Relaxed structures: Al2AsSb

Hydrostatic pressure was applied to Al2AsSb. The atoms and the lattice relaxed at each pressure.

Al2AsSb (P3m1), relaxed in AM05 (VASP):
{"group": "P3m1", "cell": {"a": 4.183, "c": 6.896}, "sites": [["Al", "1b", "1/3", "2/3", 0.018], ["Al", "1c", "2/3", "1/3", 0.4846], ["As", "1b", "1/3", "2/3", 0.3771], ["Sb", "1c", "2/3", "1/3", 0.8723]]}

Al2AsSb (P3m1), relaxed in SCAN (VASP):
{"group": "P3m1", "cell": {"a": 4.174, "c": 6.894}, "sites": [["Al", "1b", "1/3", "2/3", 0.0181], ["Al", "1c", "2/3", "1/3", 0.485], ["As", "1b", "1/3", "2/3", 0.3765], ["Sb", "1c", "2/3", "1/3", 0.8724]]}

Al2AsSb (P3m1), at 0.5 GPa, relaxed in r2SCAN (VASP):
{"group": "P3m1", "cell": {"a": 4.168, "c": 6.887}, "sites": [["Al", "1b", "1/3", "2/3", 0.0184], ["Al", "1c", "2/3", "1/3", 0.4849], ["As", "1b", "1/3", "2/3", 0.3766], ["Sb", "1c", "2/3", "1/3", 0.8721]]}

Al2AsSb (P3m1), at 0.5 GPa, relaxed in PBEsol (Quantum ESPRESSO):
{"group": "P3m1", "cell": {"a": 4.159, "c": 6.862}, "sites": [["Al", "1b", "1/3", "2/3", 0.0178], ["Al", "1c", "2/3", "1/3", 0.4851], ["As", "1b", "1/3", "2/3", 0.3771], ["Sb", "1c", "2/3", "1/3", 0.872]]}

Al2AsSb (P3m1), at 0.5 GPa, relaxed in AM05 (VASP):
{"group": "P3m1", "cell": {"a": 4.171, "c": 6.878}, "sites": [["Al", "1b", "1/3", "2/3", 0.0182], ["Al", "1c", "2/3", "1/3", 0.4845], ["As", "1b", "1/3", "2/3", 0.3773], ["Sb", "1c", "2/3", "1/3", 0.8721]]}

Al2AsSb (P3m1), at 0.5 GPa, relaxed in SCAN (VASP):
{"group": "P3m1", "cell": {"a": 4.163, "c": 6.877}, "sites": [["Al", "1b", "1/3", "2/3", 0.0183], ["Al", "1c", "2/3", "1/3", 0.4849], ["As", "1b", "1/3", "2/3", 0.3767], ["Sb", "1c", "2/3", "1/3", 0.8722]]}

Al2AsSb (P3m1), at 1 GPa, relaxed in r2SCAN (VASP):
{"group": "P3m1", "cell": {"a": 4.158, "c": 6.871}, "sites": [["Al", "1b", "1/3", "2/3", 0.0186], ["Al", "1c", "2/3", "1/3", 0.4848], ["As", "1b", "1/3", "2/3", 0.3768], ["Sb", "1c", "2/3", "1/3", 0.8719]]}

Al2AsSb (P3m1), at 1 GPa, relaxed in PBEsol (Quantum ESPRESSO):
{"group": "P3m1", "cell": {"a": 4.148, "c": 6.846}, "sites": [["Al", "1b", "1/3", "2/3", 0.0179], ["Al", "1c", "2/3", "1/3", 0.485], ["As", "1b", "1/3", "2/3", 0.3773], ["Sb", "1c", "2/3", "1/3", 0.8718]]}

Al2AsSb (P3m1), at 1 GPa, relaxed in AM05 (VASP):
{"group": "P3m1", "cell": {"a": 4.16, "c": 6.86}, "sites": [["Al", "1b", "1/3", "2/3", 0.0183], ["Al", "1c", "2/3", "1/3", 0.4844], ["As", "1b", "1/3", "2/3", 0.3774], ["Sb", "1c", "2/3", "1/3", 0.8719]]}

Al2AsSb (P3m1), at 1 GPa, relaxed in SCAN (VASP):
{"group": "P3m1", "cell": {"a": 4.152, "c": 6.861}, "sites": [["Al", "1b", "1/3", "2/3", 0.0185], ["Al", "1c", "2/3", "1/3", 0.4848], ["As", "1b", "1/3", "2/3", 0.3768], ["Sb", "1c", "2/3", "1/3", 0.872]]}

Al2AsSb (P3m1), at 1.5 GPa, relaxed in r2SCAN (VASP):
{"group": "P3m1", "cell": {"a": 4.147, "c": 6.855}, "sites": [["Al", "1b", "1/3", "2/3", 0.0187], ["Al", "1c", "2/3", "1/3", 0.4847], ["As", "1b", "1/3", "2/3", 0.3769], ["Sb", "1c", "2/3", "1/3", 0.8717]]}

Al2AsSb (P3m1), at 1.5 GPa, relaxed in PBEsol (Quantum ESPRESSO):
{"group": "P3m1", "cell": {"a": 4.137, "c": 6.83}, "sites": [["Al", "1b", "1/3", "2/3", 0.0181], ["Al", "1c", "2/3", "1/3", 0.4849], ["As", "1b", "1/3", "2/3", 0.3774], ["Sb", "1c", "2/3", "1/3", 0.8716]]}

Al2AsSb (P3m1), at 1.5 GPa, relaxed in AM05 (VASP):
{"group": "P3m1", "cell": {"a": 4.149, "c": 6.844}, "sites": [["Al", "1b", "1/3", "2/3", 0.0185], ["Al", "1c", "2/3", "1/3", 0.4843], ["As", "1b", "1/3", "2/3", 0.3776], ["Sb", "1c", "2/3", "1/3", 0.8717]]}

Al2AsSb (P3m1), at 1.5 GPa, relaxed in SCAN (VASP):
{"group": "P3m1", "cell": {"a": 4.141, "c": 6.846}, "sites": [["Al", "1b", "1/3", "2/3", 0.0186], ["Al", "1c", "2/3", "1/3", 0.4847], ["As", "1b", "1/3", "2/3", 0.3769], ["Sb", "1c", "2/3", "1/3", 0.8717]]}

Al2AsSb (P3m1), at 2 GPa, relaxed in r2SCAN (VASP):
{"group": "P3m1", "cell": {"a": 4.137, "c": 6.84}, "sites": [["Al", "1b", "1/3", "2/3", 0.0188], ["Al", "1c", "2/3", "1/3", 0.4846], ["As", "1b", "1/3", "2/3", 0.377], ["Sb", "1c", "2/3", "1/3", 0.8716]]}

Al2AsSb (P3m1), at 2 GPa, relaxed in PBEsol (Quantum ESPRESSO):
{"group": "P3m1", "cell": {"a": 4.127, "c": 6.814}, "sites": [["Al", "1b", "1/3", "2/3", 0.0182], ["Al", "1c", "2/3", "1/3", 0.4848], ["As", "1b", "1/3", "2/3", 0.3776], ["Sb", "1c", "2/3", "1/3", 0.8714]]}

Al2AsSb (P3m1), at 2 GPa, relaxed in AM05 (VASP):
{"group": "P3m1", "cell": {"a": 4.138, "c": 6.828}, "sites": [["Al", "1b", "1/3", "2/3", 0.0186], ["Al", "1c", "2/3", "1/3", 0.4842], ["As", "1b", "1/3", "2/3", 0.3777], ["Sb", "1c", "2/3", "1/3", 0.8715]]}

Al2AsSb (P3m1), at 2 GPa, relaxed in SCAN (VASP):
{"group": "P3m1", "cell": {"a": 4.131, "c": 6.831}, "sites": [["Al", "1b", "1/3", "2/3", 0.0188], ["Al", "1c", "2/3", "1/3", 0.4846], ["As", "1b", "1/3", "2/3", 0.377], ["Sb", "1c", "2/3", "1/3", 0.8716]]}
